Relaxed structures: SrNi2Si2

In SrNi2Si2, a fraction x of the Si atoms was replaced by Ge. Every composition used one cell of 10 atoms with 4 of these sites, and the atoms and the lattice relaxed.

SrNi2Si2 (I4/mmm), relaxed in PBEsol (our DFT code):
{"group": "I4/mmm", "cell": {"a": 4.049, "c": 9.859}, "sites": [["Ni", "4d", 0, 0.5, 0.25], ["Si", "4e", 0, 0, 0.36], ["Sr", "2a", 0, 0, 0]]}

SrNi2Si2 (started in I4/mmm), relaxed in BEEF-vdW (VASP):
{"group": "Fmmm", "cell": {"a": 5.834, "b": 5.836, "c": 9.907}, "sites": [["Ni", "8f", 0.25, 0.25, 0.25], ["Si", "8i", 0, 0, 0.3614], ["Sr", "4a", 0, 0, 0]]}

SrNi2Si2 (I4/mmm), relaxed in r2SCAN+rVV10 (our DFT code):
{"group": "I4/mmm", "cell": {"a": 4.053, "c": 10.042}, "sites": [["Ni", "4d", 0, 0.5, 0.25], ["Si", "4e", 0, 0, 0.3565], ["Sr", "2a", 0, 0, 0]]}

SrNi2Si2 (started in I4/mmm), relaxed in HSE06 (our DFT code):
{"group": "Fmmm", "cell": {"a": 5.753, "b": 5.759, "c": 10.071}, "sites": [["Ni", "8f", 0.25, 0.25, 0.25], ["Si", "8i", 0, 0, 0.3535], ["Sr", "4a", 0, 0, 0]]}

SrNi2Si2 (started in I4/mmm), relaxed in HSE03 (our DFT code):
{"group": "Fmmm", "cell": {"a": 5.761, "b": 5.768, "c": 10.049}, "sites": [["Ni", "8f", 0.25, 0.25, 0.25], ["Si", "8i", 0, 0, 0.3539], ["Sr", "4a", 0, 0, 0]]}

Sr2Ni4Si3Ge (Amm2), relaxed in PBEsol (our DFT code):
{"group": "Amm2", "cell": {"a": 5.762, "b": 5.757, "c": 9.911}, "sites": [["Ge", "2b", 0.5, 0, 0.8617], ["Ni", "8f", 0.2428, 0.2457, 0.2481], ["Si", "2a", 0, 0, 0.3618], ["Si", "2a", 0, 0, 0.6381], ["Si", "2b", 0.5, 0, 0.1456], ["Sr", "2a", 0, 0, 0.9994], ["Sr", "2b", 0.5, 0, 0.5008]]}

Sr2Ni4Si3Ge (Amm2), relaxed in r2SCAN+rVV10 (our DFT code):
{"group": "Amm2", "cell": {"a": 5.768, "b": 5.762, "c": 10.08}, "sites": [["Ge", "2b", 0.5, 0, 0.1403], ["Ni", "8f", 0.2434, 0.2458, 0.7518], ["Si", "2a", 0, 0, 0.3584], ["Si", "2a", 0, 0, 0.642], ["Si", "2b", 0.5, 0, 0.8521], ["Sr", "2a", 0, 0, 0.0005], ["Sr", "2b", 0.5, 0, 0.4993]]}

Sr2Ni4Si3Ge (Amm2), relaxed in HSE03 (our DFT code):
{"group": "Amm2", "cell": {"a": 5.811, "b": 5.81, "c": 10.061}, "sites": [["Ge", "2b", 0.5, 0, 0.1433], ["Ni", "8f", 0.2426, 0.245, 0.752], ["Si", "2a", 0, 0, 0.3557], ["Si", "2a", 0, 0, 0.6444], ["Si", "2b", 0.5, 0, 0.8489], ["Sr", "2a", 0, 0, 0.0005], ["Sr", "2b", 0.5, 0, 0.4991]]}

SrNi2SiGe (Fmm2), relaxed in r2SCAN (our DFT code):
{"group": "Fmm2", "cell": {"a": 5.802, "b": 5.803, "c": 10.267}, "sites": [["Ge", "4a", 0, 0, 0.3594], ["Ni", "8b", 0.25, 0.25, 0.2461], ["Si", "4a", 0, 0, 0.6481], ["Sr", "4a", 0, 0, 0.0003]]}

SrNi2SiGe (started in Fmm2), relaxed in PBEsol (our DFT code):
{"group": "I4mm", "cell": {"a": 4.089, "c": 9.999}, "sites": [["Ge", "2a", 0, 0, 0.3637], ["Ni", "4b", 0, 0.5, 0.2461], ["Si", "2a", 0, 0, 0.6437], ["Sr", "2a", 0, 0, 0.0003]]}

SrNi2SiGe (Fmm2), relaxed in BEEF-vdW (VASP):
{"group": "Fmm2", "cell": {"a": 5.904, "b": 5.907, "c": 10.128}, "sites": [["Ge", "4a", 0, 0, 0.3639], ["Ni", "8b", 0.25, 0.25, 0.2455], ["Si", "4a", 0, 0, 0.6443], ["Sr", "4a", 0, 0, 0.0007]]}

SrNi2SiGe (Fmm2), relaxed in r2SCAN+rVV10 (our DFT code):
{"group": "Fmm2", "cell": {"a": 5.786, "b": 5.79, "c": 10.156}, "sites": [["Ge", "4a", 0, 0, 0.6388], ["Ni", "8b", 0.25, 0.25, 0.2538], ["Si", "4a", 0, 0, 0.3538], ["Sr", "4a", 0, 0, 0.9998]]}

SrNi2SiGe (Fmm2), relaxed in HSE06 (our DFT code):
{"group": "Fmm2", "cell": {"a": 5.828, "b": 5.84, "c": 10.138}, "sites": [["Ge", "4a", 0, 0, 0.3582], ["Ni", "8b", 0.25, 0.25, 0.2459], ["Si", "4a", 0, 0, 0.6496], ["Sr", "4a", 0, 0, 0.0005]]}

SrNi2SiGe (Fmm2), relaxed in HSE03 (our DFT code):
{"group": "Fmm2", "cell": {"a": 5.835, "b": 5.848, "c": 10.129}, "sites": [["Ge", "4a", 0, 0, 0.3584], ["Ni", "8b", 0.25, 0.25, 0.2459], ["Si", "4a", 0, 0, 0.6494], ["Sr", "4a", 0, 0, 0.0005]]}

Sr2Ni4SiGe3 (Amm2), relaxed in PBEsol (our DFT code):
{"group": "Amm2", "cell": {"a": 5.826, "b": 5.817, "c": 10.04}, "sites": [["Ge", "2a", 0, 0, 0.3579], ["Ge", "2a", 0, 0, 0.6421], ["Ge", "2b", 0.5, 0, 0.1343], ["Ni", "8f", 0.258, 0.2459, 0.752], ["Si", "2b", 0.5, 0, 0.8582], ["Sr", "2a", 0, 0, 0], ["Sr", "2b", 0.5, 0, 0.4995]]}

Sr2Ni4SiGe3 (Amm2), relaxed in r2SCAN+rVV10 (our DFT code):
{"group": "Amm2", "cell": {"a": 5.83, "b": 5.822, "c": 10.18}, "sites": [["Ge", "2a", 0, 0, 0.3564], ["Ge", "2a", 0, 0, 0.6436], ["Ge", "2b", 0.5, 0, 0.1369], ["Ni", "8f", 0.2575, 0.2457, 0.752], ["Si", "2b", 0.5, 0, 0.8555], ["Sr", "2a", 0, 0, 0.0001], ["Sr", "2b", 0.5, 0, 0.4995]]}

Sr2Ni4SiGe3 (Amm2), relaxed in HSE03 (our DFT code):
{"group": "Amm2", "cell": {"a": 5.894, "b": 5.895, "c": 10.132}, "sites": [["Ge", "2a", 0, 0, 0.3526], ["Ge", "2a", 0, 0, 0.647], ["Ge", "2b", 0.5, 0, 0.1401], ["Ni", "8f", 0.2585, 0.2447, 0.7522], ["Si", "2b", 0.5, 0, 0.8523], ["Sr", "2a", 0, 0, 0], ["Sr", "2b", 0.5, 0, 0.4994]]}

SrNi2Ge2 (Fmmm), relaxed in r2SCAN (our DFT code):
{"group": "Fmmm", "cell": {"a": 5.872, "b": 5.875, "c": 10.345}, "sites": [["Ge", "8i", 0, 0, 0.3567], ["Ni", "8f", 0.25, 0.25, 0.25], ["Sr", "4a", 0, 0, 0]]}

SrNi2Ge2 (Fmmm), relaxed in PBEsol (our DFT code):
{"group": "Fmmm", "cell": {"a": 5.848, "b": 5.851, "c": 10.118}, "sites": [["Ge", "8i", 0, 0, 0.36], ["Ni", "8f", 0.25, 0.25, 0.25], ["Sr", "4a", 0, 0, 0]]}

SrNi2Ge2 (Fmmm), relaxed in r2SCAN+rVV10 (our DFT code):
{"group": "Fmmm", "cell": {"a": 5.852, "b": 5.854, "c": 10.246}, "sites": [["Ge", "8i", 0, 0, 0.3583], ["Ni", "8f", 0.25, 0.25, 0.25], ["Sr", "4a", 0, 0, 0]]}
